Relaxed structures from a DFT study of W on Ga's site in Ga2O3 (R-3c)

They can include metastable forms and reference structures, such as a clean host or a free molecule. Learned potentials proposed many of the starting structures, and made any amorphous part.

A periodic cell (Ga31O48W, charge +3), relaxed in r2SCAN:
80
Lattice="-4.9855 -8.6352 0 -9.971 0 0 -4.9855 -2.8784 -8.9624" pbc="T T T"
Ga -14.954 -8.637 -8.663
Ga -10.028 -8.574 -8.734
Ga -7.501 -4.4 -8.732
Ga -12.376 -4.299 -8.732
O -13.938 -10.09 -7.852
O -16.719 -8.786 -7.853
O -9.232 -7.076 -7.857
O -14.205 -7.028 -7.853
O -11.479 -5.74 -7.857
O -9.196 -4.458 -7.856
O -9.124 -10.124 -7.816
O -11.724 -8.798 -7.834
O -6.456 -5.757 -7.833
O -14.17 -4.306 -7.813
O -6.609 -2.837 -7.815
O -11.725 -2.714 -7.832
Ga -12.45 -7.17 -7.029
Ga -7.508 -7.2 -7.029
Ga -9.95 -2.904 -7.027
W -4.981 -2.879 -6.954
Ga -17.317 -10.033 -6.381
Ga -12.56 -9.982 -6.38
Ga -14.982 -5.894 -6.38
Ga -9.969 -5.759 -6.423
O -15.638 -10.212 -5.592
O -10.756 -10.236 -5.605
O -8.26 -8.545 -5.634
O -13.252 -8.444 -5.592
O -15.976 -7.258 -5.592
O -10.961 -7.2 -5.615
O -13.235 -5.85 -5.632
O -8.223 -5.897 -5.615
O -10.722 -4.18 -5.615
O -5.699 -4.203 -5.61
O -8.411 -2.884 -5.634
O -13.45 -2.839 -5.608
Ga -9.966 -8.606 -4.759
Ga -12.437 -4.337 -4.757
Ga -7.502 -4.331 -4.758
Ga -14.956 -8.638 -4.719
Ga -12.462 -7.194 -4.179
Ga -7.479 -7.198 -4.179
Ga -9.966 -2.882 -4.179
Ga -4.983 -2.878 -3.995
O -11.47 -8.64 -3.379
O -9.202 -7.328 -3.363
O -11.714 -5.635 -3.361
O -6.723 -5.616 -3.379
O -8.991 -4.308 -3.363
O -4 -4.341 -3.367
O -11.712 -3.015 -3.378
O -6.74 -2.999 -3.367
O -4.209 -1.296 -3.366
O -6.498 -8.638 -3.349
O -14.198 -7.324 -3.348
O -9.212 -1.311 -3.348
Ga -9.968 -5.758 -2.556
Ga -5.004 -5.776 -2.55
Ga -2.466 -1.45 -2.549
Ga -7.482 -1.413 -2.547
Ga -9.936 -8.636 -1.951
Ga -12.475 -4.348 -1.951
Ga -7.495 -4.29 -1.953
Ga -14.955 -8.637 -1.936
O -5.753 -4.435 -1.151
O -8.198 -8.777 -1.093
O -13.213 -8.743 -1.096
O -10.674 -7.076 -1.128
O -5.765 -7.078 -1.098
O -13.467 -5.784 -1.095
O -8.477 -5.711 -1.127
O -10.754 -4.492 -1.128
O -3.253 -2.772 -1.148
O -8.243 -2.716 -1.093
O -10.931 -1.456 -1.096
O -5.944 -1.437 -1.148
Ga -12.387 -7.181 -0.368
Ga -7.528 -7.143 -0.368
Ga -9.992 -2.952 -0.369
Ga -4.983 -2.881 -0.305

A periodic cell (Ga31O48W, charge +1, atomic moments summing to 1.9 μB), relaxed in r2SCAN:
80
Lattice="-4.9855 -8.6352 0 -9.971 0 0 -4.9855 -2.8784 -8.9624" pbc="T T T"
Ga -14.953 -8.637 -8.67
Ga -9.985 -8.603 -8.696
Ga -7.497 -4.361 -8.701
Ga -12.42 -4.317 -8.701
O -8.978 -10.032 -7.886
O -11.474 -5.758 -7.852
O -14.153 -4.471 -7.877
O -6.748 -2.781 -7.872
O -13.973 -10.079 -7.844
O -16.687 -8.755 -7.846
O -11.708 -8.778 -7.835
O -14.193 -7.071 -7.846
O -9.215 -7.06 -7.849
O -6.48 -5.759 -7.84
O -9.214 -4.452 -7.849
O -11.709 -2.738 -7.839
Ga -12.45 -7.187 -7.022
Ga -7.487 -7.191 -7.02
Ga -9.965 -2.892 -7.021
W -4.989 -2.884 -6.956
Ga -17.388 -10.042 -6.43
Ga -12.52 -10.031 -6.416
Ga -14.955 -5.827 -6.424
Ga -9.969 -5.757 -6.43
O -15.685 -10.207 -5.599
O -10.762 -10.189 -5.568
O -13.235 -8.48 -5.595
O -8.242 -8.518 -5.611
O -15.949 -7.221 -5.596
O -10.954 -7.193 -5.604
O -13.219 -5.877 -5.612
O -8.232 -5.892 -5.604
O -10.724 -4.188 -5.606
O -5.733 -4.233 -5.571
O -13.422 -2.855 -5.582
O -8.441 -2.882 -5.613
Ga -14.957 -8.637 -4.753
Ga -9.966 -8.611 -4.763
Ga -12.447 -4.333 -4.764
Ga -7.498 -4.328 -4.76
Ga -12.463 -7.195 -4.182
Ga -7.476 -7.198 -4.183
Ga -9.97 -2.88 -4.185
Ga -4.988 -2.878 -4.064
O -11.478 -8.633 -3.362
O -6.497 -8.636 -3.358
O -14.198 -7.324 -3.358
O -9.209 -7.323 -3.362
O -11.706 -5.63 -3.363
O -6.724 -5.626 -3.36
O -8.993 -4.317 -3.364
O -4.001 -4.327 -3.361
O -11.707 -3.011 -3.365
O -6.733 -3.006 -3.357
O -9.215 -1.311 -3.361
O -4.219 -1.302 -3.358
Ga -9.969 -5.758 -2.541
Ga -4.989 -5.769 -2.537
Ga -7.484 -1.427 -2.538
Ga -2.477 -1.441 -2.538
Ga -14.955 -8.637 -1.944
Ga -9.963 -8.631 -1.945
Ga -12.459 -4.327 -1.947
Ga -7.484 -4.318 -1.945
O -13.213 -8.76 -1.123
O -8.228 -8.77 -1.123
O -10.714 -7.069 -1.123
O -5.75 -7.073 -1.117
O -13.446 -5.757 -1.129
O -8.464 -5.749 -1.123
O -10.728 -4.461 -1.126
O -5.744 -4.444 -1.133
O -3.253 -2.761 -1.135
O -8.231 -2.749 -1.128
O -10.943 -1.45 -1.12
O -5.954 -1.443 -1.134
Ga -12.444 -7.186 -0.322
Ga -7.496 -7.184 -0.32
Ga -9.966 -2.904 -0.321
Ga -4.984 -2.882 -0.299

A periodic cell (Ga31O48W, charge -1, atomic moments summing to 1.9 μB), relaxed in r2SCAN:
80
Lattice="-4.9855 -8.6352 0 -9.971 0 0 -4.9855 -2.8784 -8.9624" pbc="T T T"
Ga -14.956 -8.634 -8.688
Ga -9.976 -8.655 -8.63
Ga -12.478 -4.299 -8.628
Ga -7.454 -4.308 -8.628
O -11.758 -8.695 -7.925
O -6.527 -5.832 -7.925
O -11.618 -2.732 -7.933
O -14.001 -10.066 -7.841
O -8.947 -10.033 -7.804
O -16.672 -8.741 -7.842
O -14.194 -7.091 -7.842
O -9.233 -7.066 -7.836
O -11.475 -5.739 -7.837
O -14.189 -4.501 -7.807
O -9.2 -4.461 -7.836
O -6.778 -2.729 -7.793
Ga -12.451 -7.173 -7.006
Ga -7.503 -7.193 -7.007
Ga -9.957 -2.903 -7.007
W -4.981 -2.876 -6.638
Ga -17.354 -10.02 -6.456
Ga -12.56 -10.02 -6.452
Ga -14.956 -5.863 -6.454
Ga -9.971 -5.759 -6.426
O -13.075 -2.938 -5.758
O -10.872 -9.873 -5.729
O -5.956 -4.475 -5.728
O -15.653 -10.191 -5.595
O -13.264 -8.463 -5.592
O -8.225 -8.515 -5.582
O -15.954 -7.254 -5.592
O -10.97 -7.146 -5.58
O -13.227 -5.895 -5.584
O -8.267 -5.931 -5.581
O -10.671 -4.201 -5.581
O -8.46 -2.868 -5.58
Ga -9.972 -8.588 -4.754
Ga -12.42 -4.341 -4.757
Ga -7.521 -4.344 -4.755
Ga -14.958 -8.636 -4.732
Ga -12.479 -7.196 -4.178
Ga -7.47 -7.209 -4.179
Ga -9.964 -2.864 -4.179
Ga -4.987 -2.876 -4.114
O -9.213 -7.319 -3.355
O -11.705 -5.626 -3.355
O -8.994 -4.318 -3.354
O -11.501 -8.612 -3.323
O -6.495 -8.64 -3.331
O -14.206 -7.322 -3.331
O -6.733 -5.651 -3.322
O -3.976 -4.336 -3.341
O -11.681 -2.999 -3.327
O -6.751 -3.022 -3.341
O -9.212 -1.303 -3.33
O -4.228 -1.272 -3.337
Ga -9.97 -5.756 -2.535
Ga -4.986 -5.75 -2.515
Ga -7.473 -1.442 -2.514
Ga -2.497 -1.441 -2.512
Ga -14.957 -8.635 -1.905
Ga -9.976 -8.632 -1.926
Ga -12.46 -4.315 -1.93
Ga -7.478 -4.324 -1.927
O -13.224 -8.771 -1.096
O -8.236 -8.759 -1.102
O -10.733 -7.052 -1.133
O -5.736 -7.071 -1.093
O -13.437 -5.756 -1.104
O -8.467 -5.769 -1.129
O -10.711 -4.449 -1.133
O -5.731 -4.443 -1.128
O -8.236 -2.757 -1.105
O -3.258 -2.745 -1.128
O -5.965 -1.45 -1.127
O -10.953 -1.432 -1.093
Ga -12.466 -7.198 -0.283
Ga -7.474 -7.196 -0.277
Ga -9.97 -2.875 -0.281
Ga -4.984 -2.878 -0.292

A periodic cell (Ga31O48W, charge -1, atomic moments summing to 3.7 μB), relaxed in r2SCAN:
80
Lattice="-4.9855 -8.6352 0 -9.971 0 0 -4.9855 -2.8784 -8.9624" pbc="T T T"
Ga -14.954 -8.637 -8.677
Ga -9.978 -8.61 -8.686
Ga -12.435 -4.324 -8.686
Ga -7.493 -4.339 -8.687
O -8.923 -9.972 -7.881
O -11.472 -5.767 -7.852
O -14.141 -4.558 -7.878
O -6.843 -2.743 -7.879
O -14 -10.069 -7.844
O -11.708 -8.761 -7.845
O -16.671 -8.743 -7.842
O -14.192 -7.093 -7.842
O -9.212 -7.053 -7.849
O -6.495 -5.763 -7.848
O -9.222 -4.451 -7.848
O -11.702 -2.746 -7.846
Ga -12.454 -7.194 -7.02
Ga -7.482 -7.191 -7.019
Ga -9.969 -2.887 -7.019
W -4.983 -2.88 -6.959
Ga -12.506 -10.056 -6.434
Ga -17.405 -10.044 -6.435
Ga -14.947 -5.809 -6.434
Ga -9.969 -5.759 -6.434
O -15.691 -10.204 -5.597
O -10.783 -10.161 -5.555
O -13.231 -8.496 -5.596
O -8.235 -8.505 -5.601
O -15.939 -7.214 -5.593
O -10.951 -7.189 -5.6
O -13.211 -5.89 -5.601
O -8.236 -5.894 -5.603
O -5.749 -4.265 -5.556
O -10.72 -4.194 -5.604
O -8.457 -2.883 -5.597
O -13.371 -2.85 -5.556
Ga -14.954 -8.638 -4.755
Ga -9.969 -8.616 -4.768
Ga -12.445 -4.33 -4.769
Ga -7.493 -4.33 -4.767
Ga -12.466 -7.196 -4.184
Ga -7.475 -7.201 -4.184
Ga -9.966 -2.878 -4.184
Ga -4.985 -2.878 -4.14
O -11.488 -8.629 -3.354
O -6.495 -8.636 -3.357
O -14.197 -7.326 -3.354
O -9.213 -7.321 -3.364
O -11.703 -5.628 -3.364
O -6.725 -5.637 -3.352
O -8.992 -4.323 -3.367
O -4 -4.321 -3.366
O -11.695 -3.007 -3.353
O -6.723 -3.011 -3.361
O -9.216 -1.309 -3.354
O -4.228 -1.305 -3.362
Ga -9.969 -5.758 -2.54
Ga -4.981 -5.76 -2.539
Ga -7.48 -1.44 -2.538
Ga -2.489 -1.438 -2.539
Ga -12.454 -4.316 -1.951
Ga -14.955 -8.637 -1.924
Ga -9.976 -8.632 -1.95
Ga -7.477 -4.328 -1.95
O -13.212 -8.768 -1.117
O -8.245 -8.769 -1.143
O -10.728 -7.065 -1.128
O -5.743 -7.066 -1.116
O -8.46 -5.761 -1.125
O -13.436 -5.744 -1.141
O -10.72 -4.452 -1.129
O -5.737 -4.445 -1.133
O -8.225 -2.763 -1.143
O -3.252 -2.755 -1.132
O -10.951 -1.444 -1.114
O -5.958 -1.444 -1.129
Ga -12.459 -7.182 -0.31
Ga -7.491 -7.202 -0.31
Ga -9.958 -2.893 -0.31
Ga -4.983 -2.881 -0.302

A periodic cell (Ga31O48W, atomic moments summing to 2.8 μB), relaxed in r2SCAN:
80
Lattice="-4.9855 -8.6352 0 -9.971 0 0 -4.9855 -2.8784 -8.9624" pbc="T T T"
Ga -14.956 -8.635 -8.663
Ga -9.979 -8.607 -8.673
Ga -12.436 -4.323 -8.675
Ga -7.496 -4.337 -8.674
O -8.922 -9.968 -7.869
O -14.142 -4.557 -7.868
O -6.847 -2.74 -7.867
O -14.002 -10.067 -7.831
O -11.71 -8.76 -7.834
O -16.673 -8.741 -7.832
O -14.192 -7.092 -7.831
O -9.212 -7.051 -7.838
O -11.472 -5.765 -7.84
O -6.496 -5.76 -7.834
O -9.225 -4.45 -7.838
O -11.703 -2.745 -7.836
Ga -12.455 -7.192 -7.008
Ga -7.484 -7.189 -7.008
Ga -9.971 -2.886 -7.008
W -4.983 -2.879 -6.952
Ga -12.51 -10.053 -6.424
Ga -17.406 -10.043 -6.426
Ga -14.948 -5.807 -6.424
Ga -9.971 -5.757 -6.423
O -15.693 -10.202 -5.585
O -13.232 -8.493 -5.584
O -8.236 -8.504 -5.588
O -15.942 -7.212 -5.584
O -10.953 -7.188 -5.59
O -13.213 -5.888 -5.588
O -8.239 -5.893 -5.591
O -10.72 -4.192 -5.592
O -8.46 -2.882 -5.587
O -10.786 -10.158 -5.545
O -5.752 -4.264 -5.545
O -13.371 -2.849 -5.544
Ga -9.971 -8.614 -4.755
Ga -12.444 -4.328 -4.754
Ga -7.496 -4.329 -4.754
Ga -14.956 -8.636 -4.744
Ga -12.467 -7.194 -4.173
Ga -7.477 -7.2 -4.174
Ga -9.968 -2.875 -4.174
Ga -4.985 -2.878 -4.136
O -9.215 -7.319 -3.353
O -11.704 -5.627 -3.353
O -8.994 -4.32 -3.354
O -4.001 -4.317 -3.354
O -6.723 -3.01 -3.353
O -4.23 -1.306 -3.353
O -11.489 -8.626 -3.341
O -6.496 -8.634 -3.343
O -14.199 -7.325 -3.343
O -6.726 -5.636 -3.34
O -11.695 -3.005 -3.34
O -9.216 -1.308 -3.343
Ga -9.97 -5.756 -2.527
Ga -4.982 -5.759 -2.528
Ga -7.481 -1.44 -2.528
Ga -2.492 -1.435 -2.528
Ga -14.957 -8.636 -1.912
Ga -9.979 -8.631 -1.941
Ga -12.456 -4.313 -1.94
Ga -7.477 -4.327 -1.94
O -13.215 -8.767 -1.105
O -8.249 -8.767 -1.134
O -10.729 -7.064 -1.116
O -5.743 -7.064 -1.104
O -8.462 -5.759 -1.116
O -13.439 -5.742 -1.133
O -10.722 -4.451 -1.117
O -5.739 -4.443 -1.121
O -8.225 -2.762 -1.134
O -3.254 -2.752 -1.12
O -10.954 -1.443 -1.103
O -5.961 -1.443 -1.12
Ga -12.461 -7.18 -0.299
Ga -7.494 -7.2 -0.299
Ga -9.959 -2.891 -0.299
Ga -4.985 -2.879 -0.289

A periodic cell (Ga31O48W, charge +2, atomic moments summing to 1 μB), relaxed in r2SCAN:
80
Lattice="-4.9855 -8.6352 0 -9.971 0 0 -4.9855 -2.8784 -8.9624" pbc="T T T"
Ga -14.956 -8.644 -8.667
Ga -9.992 -8.603 -8.699
Ga -7.505 -4.4 -8.738
Ga -12.414 -4.306 -8.708
O -9.018 -10.084 -7.864
O -14.193 -7.062 -7.852
O -9.22 -7.067 -7.852
O -11.472 -5.748 -7.856
O -9.195 -4.451 -7.854
O -6.626 -2.82 -7.853
O -13.935 -10.091 -7.848
O -16.697 -8.765 -7.847
O -11.715 -8.797 -7.829
O -6.472 -5.76 -7.847
O -14.146 -4.42 -7.812
O -11.708 -2.731 -7.833
Ga -12.443 -7.177 -7.024
Ga -7.493 -7.193 -7.021
Ga -9.953 -2.897 -7.025
W -5.019 -2.896 -6.954
Ga -17.362 -10.036 -6.42
Ga -12.542 -9.986 -6.374
Ga -14.952 -5.86 -6.414
Ga -9.967 -5.756 -6.428
O -15.666 -10.209 -5.601
O -10.755 -10.192 -5.58
O -13.249 -8.452 -5.588
O -8.243 -8.527 -5.616
O -15.957 -7.231 -5.596
O -10.954 -7.193 -5.608
O -13.217 -5.869 -5.614
O -8.226 -5.891 -5.609
O -10.724 -4.182 -5.611
O -5.712 -4.234 -5.6
O -8.413 -2.881 -5.631
O -13.463 -2.847 -5.615
Ga -9.962 -8.6 -4.76
Ga -12.448 -4.332 -4.764
Ga -7.497 -4.33 -4.755
Ga -14.965 -8.635 -4.736
Ga -12.466 -7.189 -4.176
Ga -7.477 -7.195 -4.182
Ga -9.97 -2.88 -4.186
Ga -4.993 -2.866 -4.037
O -11.476 -8.631 -3.368
O -6.499 -8.635 -3.352
O -9.204 -7.323 -3.356
O -11.711 -5.627 -3.361
O -6.725 -5.618 -3.369
O -8.994 -4.311 -3.367
O -4.008 -4.327 -3.372
O -11.715 -3.012 -3.382
O -6.74 -3 -3.361
O -9.216 -1.311 -3.361
O -4.215 -1.295 -3.361
O -14.203 -7.323 -3.349
Ga -2.474 -1.445 -2.553
Ga -9.972 -5.755 -2.547
Ga -4.997 -5.768 -2.539
Ga -7.488 -1.415 -2.538
Ga -12.467 -4.34 -1.952
Ga -14.958 -8.637 -1.94
Ga -9.956 -8.632 -1.943
Ga -7.49 -4.301 -1.949
O -3.262 -2.768 -1.152
O -13.218 -8.759 -1.114
O -8.209 -8.773 -1.101
O -10.705 -7.073 -1.116
O -5.761 -7.078 -1.105
O -13.459 -5.767 -1.116
O -8.475 -5.728 -1.129
O -10.741 -4.473 -1.128
O -5.753 -4.448 -1.134
O -8.239 -2.736 -1.111
O -10.939 -1.459 -1.11
O -5.952 -1.441 -1.138
Ga -7.514 -7.152 -0.353
Ga -12.439 -7.189 -0.327
Ga -9.975 -2.93 -0.335
Ga -4.991 -2.887 -0.303

A periodic cell (Ga75O114W, charge +3), relaxed in r2SCAN:
190
Lattice="7.4783 10.0743 4.4812 12.4638 -1.4392 -4.4812 -4.9855 11.5135 -4.4812" pbc="T T T"
O 8.273 8.665 -7.817
O 5.86 10.095 -7.817
O 8.304 11.469 -7.817
W 7.479 10.075 -6.954
Ga 7.453 7.066 -6.388
Ga 4.887 11.603 -6.388
Ga 10.099 11.557 -6.388
O 9.2 4.478 -5.615
O 6.474 5.71 -5.583
O 11.467 5.784 -5.608
O 4.248 7.07 -5.612
O 9.193 7.11 -5.632
O 1.769 8.768 -5.608
O 6.763 8.751 -5.609
O 11.697 8.78 -5.613
O 4.055 10.074 -5.631
O 8.983 10.117 -5.609
O 1.772 11.384 -5.615
O 6.692 11.358 -5.607
O 11.763 11.387 -5.583
O 9.191 13.041 -5.632
O 4.202 13.129 -5.582
O 6.492 14.377 -5.612
O 11.466 14.364 -5.615
O 9.202 15.674 -5.608
Ga 7.48 4.29 -4.753
Ga 12.456 4.35 -4.789
Ga 0.032 8.628 -4.789
Ga 2.469 12.968 -4.753
Ga 12.489 12.969 -4.753
Ga 9.949 17.249 -4.789
Ga 4.958 8.627 -4.742
Ga 9.995 8.617 -4.743
Ga 7.486 12.984 -4.742
Ga 12.401 1.51 -4.26
Ga -2.4 10.096 -4.261
Ga 12.437 18.621 -4.26
Ga 4.975 5.747 -4.172
Ga 9.964 5.749 -4.188
Ga 2.49 10.086 -4.188
Ga 12.48 10.072 -4.172
Ga 4.983 14.408 -4.171
Ga 9.983 14.391 -4.188
Ga 7.479 10.077 -3.981
O 8.504 -0.025 -3.377
O 8.236 2.997 -3.357
O 13.2 2.995 -3.371
O 10.949 4.311 -3.375
O 3.243 5.633 -3.358
O 8.234 5.626 -3.367
O 13.214 5.619 -3.365
O 0.752 7.337 -3.365
O 5.747 7.336 -3.374
O 10.719 7.322 -3.364
O 3.475 8.647 -3.364
O 8.461 8.619 -3.365
O 13.444 8.628 -3.358
O -1.513 8.662 -3.372
O 10.718 9.945 -3.374
O 0.752 9.953 -3.375
O 5.726 9.954 -3.364
O 3.249 11.647 -3.366
O -1.761 11.681 -3.351
O 8.25 11.655 -3.364
O 5.973 12.946 -3.374
O 0.971 12.96 -3.357
O 10.956 12.954 -3.367
O -1.78 14.239 -3.377
O 8.245 14.258 -3.364
O 13.231 14.27 -3.357
O 5.75 15.965 -3.358
O 10.737 15.963 -3.375
O 15.715 16.013 -3.377
O 8.472 17.27 -3.365
O 13.49 17.275 -3.351
O 10.752 18.57 -3.371
O 10.709 1.271 -3.35
O 5.968 4.318 -3.349
O 13.221 11.645 -3.349
O 3.249 14.263 -3.349
Ga 4.99 2.883 -2.54
Ga 9.967 2.899 -2.533
Ga 14.932 2.884 -2.549
Ga -2.474 7.218 -2.549
Ga 2.487 7.202 -2.535
Ga 7.473 7.174 -2.518
Ga 12.464 7.189 -2.535
Ga 0.02 11.51 -2.533
Ga 4.97 11.532 -2.517
Ga 9.995 11.521 -2.518
Ga 14.953 11.516 -2.54
Ga 2.495 15.828 -2.54
Ga 7.487 15.836 -2.535
Ga 12.45 15.818 -2.533
Ga 9.981 20.125 -2.549
Ga 5.022 -0.006 -1.973
Ga 12.45 4.318 -1.952
Ga 0.008 8.649 -1.952
Ga 17.439 12.988 -1.973
Ga -0.023 17.245 -1.974
Ga 9.98 17.259 -1.952
Ga 2.486 4.322 -1.948
Ga 7.478 4.316 -1.933
Ga 4.978 8.63 -1.923
Ga 9.982 8.633 -1.923
Ga 14.958 8.627 -1.948
Ga 2.492 12.957 -1.933
Ga 7.478 12.964 -1.923
Ga 12.468 12.954 -1.933
Ga 4.994 17.276 -1.948
O 4.272 1.561 -1.133
O 1.49 2.862 -1.101
O 6.494 2.885 -1.114
O -0.768 4.208 -1.14
O 4.214 4.176 -1.112
O 9.218 4.197 -1.119
O 1.727 5.887 -1.125
O 6.718 5.887 -1.12
O 11.707 5.886 -1.122
O 16.684 5.867 -1.14
O 3.999 7.193 -1.122
O 8.988 7.201 -1.117
O 13.983 7.188 -1.125
O 1.737 8.509 -1.122
O 6.724 8.512 -1.127
O 11.716 8.503 -1.122
O 16.721 8.495 -1.101
O 4.235 10.207 -1.117
O 9.211 10.203 -1.127
O 14.221 10.197 -1.112
O 1.519 11.509 -1.119
O 6.503 11.511 -1.126
O 11.487 11.51 -1.12
O 16.457 11.554 -1.133
O 4.233 12.829 -1.119
O 9.215 12.819 -1.117
O 14.199 12.817 -1.114
O 1.745 14.524 -1.114
O 6.723 14.53 -1.122
O 11.701 14.52 -1.119
O 8.994 15.831 -1.122
O 4.003 15.854 -1.112
O 1.709 17.111 -1.133
O 6.728 17.151 -1.125
O 4.226 18.869 -1.101
O 6.522 20.152 -1.139
Ga 2.56 1.459 -0.371
Ga 17.401 10.123 -0.37
Ga 2.477 18.644 -0.371
Ga 4.977 5.751 -0.307
Ga 9.972 5.761 -0.293
Ga 2.496 10.074 -0.293
Ga 7.479 10.075 -0.29
Ga 12.476 10.071 -0.307
Ga 4.985 14.404 -0.307
Ga 9.97 14.391 -0.293
Ga 4.988 2.89 0.294
Ga 2.485 7.195 0.291
Ga 7.478 7.192 0.296
Ga 12.47 7.191 0.291
Ga 4.983 11.518 0.296
Ga 9.977 11.516 0.296
Ga 14.949 11.511 0.294
Ga 2.502 15.826 0.294
Ga 7.482 15.84 0.291
O 5.736 4.447 1.118
O 3.462 5.749 1.111
O 8.46 5.765 1.134
O 5.742 7.062 1.118
O 10.731 7.067 1.121
O 3.248 8.764 1.121
O 8.235 8.766 1.128
O 13.236 8.76 1.112
O 5.968 10.076 1.128
O 10.959 10.078 1.118
O 3.256 11.381 1.134
O 8.236 11.384 1.129
O 13.227 11.38 1.118
O 5.738 13.088 1.118
O 10.722 13.08 1.134
O 3.476 14.4 1.118
O 8.459 14.396 1.121
O 5.741 15.718 1.111
Ga 4.985 8.628 1.909
Ga 9.981 8.64 1.909
Ga 7.472 12.96 1.909
Ga 7.479 10.075 2.522
O 6.52 8.623 3.382
O 9.217 9.972 3.381
O 6.7 11.632 3.382

A periodic cell (Ga75O114W, charge +1, atomic moments summing to 1.9 μB), relaxed in r2SCAN:
190
Lattice="7.4783 10.0743 4.4812 12.4638 -1.4392 -4.4812 -4.9855 11.5135 -4.4812" pbc="T T T"
O 8.274 8.494 -7.874
O 5.723 10.173 -7.872
O 8.462 11.549 -7.881
W 7.474 10.071 -6.954
Ga 7.473 7.126 -6.425
Ga 10.032 11.546 -6.429
Ga 4.927 11.558 -6.42
O 9.211 4.454 -5.606
O 6.489 5.734 -5.597
O 11.478 5.766 -5.603
O 4.233 7.065 -5.604
O 9.208 7.08 -5.613
O 6.73 8.728 -5.575
O 1.749 8.765 -5.604
O 11.705 8.768 -5.603
O 4.024 10.075 -5.613
O 9.007 10.098 -5.582
O 1.746 11.384 -5.606
O 6.689 11.393 -5.574
O 11.728 11.387 -5.597
O 4.214 13.104 -5.595
O 9.206 13.069 -5.612
O 6.494 14.392 -5.603
O 11.479 14.387 -5.605
O 9.21 15.693 -5.604
Ga 7.48 4.305 -4.769
Ga 12.462 4.331 -4.781
Ga 0.014 8.63 -4.781
Ga 4.964 8.625 -4.759
Ga 9.987 8.621 -4.76
Ga 2.48 12.959 -4.767
Ga 7.481 12.977 -4.761
Ga 12.473 12.96 -4.769
Ga 9.96 17.262 -4.781
Ga 12.446 1.475 -4.215
Ga 4.982 5.751 -4.182
Ga 9.967 5.753 -4.189
Ga -2.448 10.075 -4.219
Ga 2.491 10.081 -4.189
Ga 12.469 10.075 -4.182
Ga 4.982 14.4 -4.181
Ga 9.977 14.391 -4.189
Ga 12.443 18.668 -4.218
Ga 7.474 10.075 -4.056
O 8.46 -0.004 -3.363
O 8.235 3.005 -3.359
O 13.216 3.015 -3.366
O 5.967 4.316 -3.358
O 10.949 4.318 -3.367
O 3.248 5.63 -3.361
O 8.233 5.628 -3.363
O 13.217 5.63 -3.362
O 0.759 7.328 -3.362
O 5.74 7.328 -3.361
O 10.721 7.324 -3.361
O -1.504 8.636 -3.367
O 3.473 8.641 -3.363
O 8.459 8.628 -3.358
O 13.443 8.635 -3.36
O 0.758 9.948 -3.366
O 5.73 9.948 -3.355
O 10.724 9.944 -3.363
O 3.249 11.646 -3.363
O 8.24 11.65 -3.357
O 13.22 11.644 -3.358
O -1.741 11.655 -3.353
O 0.978 12.955 -3.359
O 5.967 12.954 -3.361
O 10.952 12.953 -3.363
O -1.736 14.27 -3.364
O 3.248 14.264 -3.357
O 8.239 14.26 -3.363
O 13.223 14.264 -3.36
O 5.744 15.962 -3.361
O 10.729 15.96 -3.366
O 15.718 15.959 -3.364
O 8.46 17.267 -3.362
O 13.459 17.269 -3.354
O 10.725 18.573 -3.366
O 10.722 1.296 -3.35
Ga 4.984 2.881 -2.535
Ga 9.97 2.89 -2.536
Ga 14.951 2.889 -2.543
Ga -2.481 7.198 -2.543
Ga 2.492 7.198 -2.534
Ga 7.473 7.183 -2.525
Ga 12.463 7.196 -2.534
Ga 0.009 11.51 -2.535
Ga 4.975 11.526 -2.524
Ga 9.984 11.518 -2.526
Ga 14.954 11.512 -2.535
Ga 2.495 15.832 -2.535
Ga 7.48 15.831 -2.534
Ga 12.456 15.825 -2.535
Ga 9.967 20.139 -2.543
Ga 4.993 0.002 -1.953
Ga 12.459 4.32 -1.951
Ga 0.003 8.64 -1.951
Ga 17.445 12.959 -1.953
Ga -0.002 17.264 -1.953
Ga 9.973 17.265 -1.951
Ga 2.493 4.324 -1.949
Ga 7.477 4.316 -1.943
Ga 4.981 8.634 -1.933
Ga 9.976 8.634 -1.933
Ga 14.953 8.633 -1.947
Ga 2.491 12.956 -1.943
Ga 7.477 12.957 -1.934
Ga 12.466 12.953 -1.944
Ga 4.991 17.267 -1.949
O 4.238 1.568 -1.121
O 1.508 2.885 -1.129
O 6.495 2.882 -1.117
O -0.761 4.195 -1.124
O 4.227 4.189 -1.119
O 9.215 4.193 -1.121
O 1.734 5.891 -1.122
O 6.721 5.886 -1.12
O 11.706 5.886 -1.124
O 16.688 5.878 -1.126
O 4.003 7.197 -1.12
O 8.988 7.197 -1.12
O 13.975 7.192 -1.121
O 1.736 8.508 -1.123
O 6.723 8.508 -1.124
O 11.71 8.504 -1.121
O 16.694 8.5 -1.123
O 4.229 10.207 -1.118
O 9.212 10.204 -1.124
O 14.203 10.202 -1.118
O 1.515 11.512 -1.121
O 6.498 11.512 -1.123
O 11.484 11.513 -1.12
O 16.465 11.523 -1.12
O 4.229 12.824 -1.119
O 9.216 12.821 -1.119
O 14.2 12.819 -1.118
O 1.739 14.522 -1.117
O 6.723 14.523 -1.12
O 11.704 14.519 -1.121
O 4.006 15.834 -1.119
O 8.993 15.831 -1.124
O 1.732 17.133 -1.121
O 6.728 17.141 -1.123
O 4.236 18.84 -1.128
O 6.509 20.148 -1.127
Ga 2.506 1.454 -0.32
Ga 4.983 5.757 -0.297
Ga 9.971 5.76 -0.295
Ga 2.493 10.074 -0.293
Ga 7.478 10.075 -0.291
Ga 12.466 10.073 -0.297
Ga 17.429 10.084 -0.32
Ga 4.987 14.395 -0.297
Ga 9.97 14.392 -0.294
Ga 2.5 18.688 -0.32
Ga 4.99 2.886 0.294
Ga 2.49 7.199 0.295
Ga 7.478 7.194 0.297
Ga 12.465 7.193 0.294
Ga 4.983 11.515 0.299
Ga 9.973 11.515 0.298
Ga 14.949 11.514 0.295
Ga 2.496 15.824 0.295
Ga 7.482 15.834 0.294
O 5.743 4.451 1.12
O 3.472 5.759 1.118
O 8.46 5.757 1.121
O 5.742 7.068 1.12
O 10.729 7.067 1.117
O 3.248 8.766 1.12
O 8.233 8.766 1.12
O 13.221 8.764 1.119
O 5.968 10.076 1.121
O 10.953 10.075 1.118
O 3.249 11.384 1.124
O 8.234 11.383 1.121
O 13.219 11.384 1.121
O 5.742 13.083 1.121
O 10.727 13.084 1.122
O 3.475 14.39 1.12
O 8.459 14.394 1.117
O 5.744 15.703 1.119
Ga 4.986 8.636 1.934
Ga 9.972 8.635 1.933
Ga 7.479 12.955 1.934
Ga 7.479 10.074 2.529
O 6.504 8.628 3.365
O 9.219 9.95 3.361
O 6.714 11.64 3.366
